Relaxed structures: GeGaSbTe4

In a sheet of GeGaSbTe4, one Ge atom in 4 was replaced by Al, In or Sn. All runs used one cell of 28 atoms, in which the atoms and the in-plane lattice relaxed.

A sheet of GeGaSbTe4, relaxed in PBEsol (GPAW):
28
Lattice="8.1768 0 0 -4.0884 7.0813 0 0 0 23.4808" pbc="T T F"
Te 0 0 6.479
Te 4.088 0 6.479
Te -2.044 3.541 6.479
Te 2.044 3.541 6.479
Sb 0 2.36 8.241
Sb 4.088 2.36 8.241
Sb -2.044 5.901 8.241
Sb 2.044 5.901 8.241
Te 2.044 1.18 10.292
Te 6.133 1.18 10.292
Te 0 4.721 10.292
Te 4.088 4.721 10.292
Ga 0 0 12.038
Ga 4.088 0 12.038
Ga -2.044 3.541 12.038
Ga 2.044 3.541 12.038
Te 0 2.36 13.492
Te 4.088 2.36 13.492
Te -2.044 5.901 13.492
Te 2.044 5.901 13.492
Ge 2.044 1.18 15.565
Ge 6.133 1.18 15.565
Ge 0 4.721 15.565
Ge 4.088 4.721 15.565
Te 0 0 17.024
Te 4.088 0 17.024
Te -2.044 3.541 17.024
Te 2.044 3.541 17.024

Al substituting for Ge in a sheet of GeGaSbTe4, 1 in 4, relaxed in PBEsol (GPAW):
28
Lattice="8.1894 0 0 -4.0947 7.0922 0 0 0 23.4808" pbc="T T F"
Te -2.047 3.546 6.496
Te 2.047 3.55 6.513
Te 0.004 7.09 6.513
Te 4.091 7.09 6.513
Sb 0 2.364 8.26
Sb 4.095 2.364 8.26
Sb -2.047 5.91 8.26
Sb 2.047 5.91 8.29
Te 2.047 1.182 10.287
Te 6.142 1.193 10.324
Te -0.01 4.723 10.324
Te 4.104 4.723 10.324
Ga 2.047 3.565 12.025
Ga 0.016 7.083 12.025
Ga 4.079 7.083 12.025
Ga -2.047 3.546 12.082
Te 2.047 5.91 13.5
Te 0.091 2.312 13.551
Te 4.004 2.312 13.551
Te -2.047 6.015 13.551
Al 2.047 1.182 15.512
Ge 6.142 1.2 15.52
Ge -0.016 4.719 15.52
Ge 4.111 4.719 15.52
Te 0.031 0.018 16.922
Te 4.064 0.018 16.922
Te 2.047 3.511 16.922
Te -2.047 3.546 17.011

In substituting for Ge in a sheet of GeGaSbTe4, 1 in 4, relaxed in PBEsol (GPAW):
28
Lattice="8.2297 0 0 -4.1148 7.1271 0 0 0 23.4808" pbc="T T F"
Te -2.057 3.564 6.507
Te 2.057 3.569 6.506
Te 0.005 7.124 6.506
Te 4.11 7.124 6.506
Sb 0.002 2.375 8.253
Sb 4.113 2.375 8.253
Sb -2.057 5.941 8.253
Sb 2.057 5.939 8.261
Te 2.057 1.188 10.274
Te 6.172 1.196 10.289
Te -0.007 4.747 10.289
Te 4.122 4.747 10.289
Ga -2.057 3.564 12.047
Ga 2.057 3.576 12.012
Ga 0.011 7.121 12.012
Ga 4.104 7.121 12.012
Te 0.045 2.35 13.485
Te 4.07 2.35 13.485
Te 2.057 5.939 13.468
Te -2.057 5.991 13.485
Ge 6.172 1.187 15.527
Ge 0.001 4.752 15.527
Ge 4.114 4.752 15.527
In 2.057 1.188 15.667
Te -2.057 3.564 16.997
Te 2.057 3.695 17.028
Te 0.114 7.062 17.028
Te 4.001 7.062 17.028

Sn substituting for Ge in a sheet of GeGaSbTe4, 1 in 4, relaxed in PBEsol (GPAW):
28
Lattice="8.2131 0 0 -4.1066 7.1128 0 0 0 23.4808" pbc="T T F"
Te 0.014 0.008 6.479
Te 4.093 0.008 6.479
Te 2.053 3.541 6.479
Te -2.053 3.556 6.508
Sb 2.053 5.927 8.2
Sb 0.004 2.368 8.257
Sb 4.102 2.368 8.257
Sb -2.053 5.932 8.257
Te 2.053 1.185 10.291
Te 6.16 1.169 10.274
Te 0.014 4.75 10.274
Te 4.093 4.75 10.274
Ga -2.053 3.556 11.942
Ga 2.053 3.562 12.034
Ga 0.005 7.11 12.034
Ga 4.101 7.11 12.034
Te -0.018 2.381 13.488
Te 4.124 2.381 13.488
Te -2.053 5.907 13.488
Te 2.053 5.927 13.496
Sn 2.053 1.185 15.581
Ge 6.16 1.192 15.552
Ge -0.006 4.738 15.552
Ge 4.113 4.738 15.552
Te -2.053 3.556 17.032
Te 2.053 3.672 17.075
Te 0.1 7.055 17.075
Te 4.007 7.055 17.075
